Hexagonal Zr6IrSb2 from first principles

The starting structure is a calculated one from the Open Quantum Materials Database.

How was it computed?
Structure relaxed by r2SCAN in our DFT code. Relaxed separately: PBEsol (our DFT code), the hybrid HISS+SOC (our DFT code) and the machine-learned potential PET-OMat-S.

Computing times, on virtual CPUs of a shared AMD EPYC server
Method | k-points | One run
r2SCAN (our DFT code) | 5×5×9 | 71 s on 1 CPU
r2SCAN (VASP) | 5×5×9 | not given
PBEsol (our DFT code) | 5×5×9 | 42 s on 1 CPU
TPSS (VASP) | 5×5×9 | not given
HISS+SOC (our DFT code) | 5×5×9 | 5.7 min on 16 CPUs
HSE06 (our DFT code) | 5×5×9 | 52 s on 8 CPUs
PET-OMat-S | n/a | under 1 s on 1 CPU
One run is the wall time to compute the 9-atom cell from scratch, at fixed geometry with those k-points, plus any analysis of its bands, orbitals and charges, which differs between methods.

HISS+SOC tends to make a metal's bands too wide and its moments too large, so a GGA is often nearer to measurement. HISS is a doubly range-separated hybrid on PBE, with exact exchange only at middle range. The density of states is a broadened average over interpolated bands, and can be 20% or more from the value at the Fermi level itself. The k-mesh alone can make changes of about 3% in the density of states, so its trend here is hardly resolved.

Where are the atoms?
The crystal is hexagonal, P-62m (No. 189), with a = 7.865 Å, c = 3.675 Å. Its sites are Zr 3f (0, 0.4047, 0), 3g (0, 0.7514, 1/2); Sb 2d (1/3, 2/3, 1/2); Ir 1a (0, 0, 0).

What does the calculation predict?
Method | Formation energy (eV/atom) | Bulk modulus (GPa) | Density of states within 0.4 eV of E_F (states/eV per atom) | Shear modulus (GPa)
r2SCAN | −0.793 | n/a | 0.75 | n/a
PBEsol | −0.740 | 130 | 0.81 | 66
HISS+SOC | n/a | n/a | 0.51 | n/a
PET-OMat-S | −0.680 | 111 | n/a | 51

What is known of its stability?
At 0 K, PBEsol finds no imaginary vibration at the zone centre.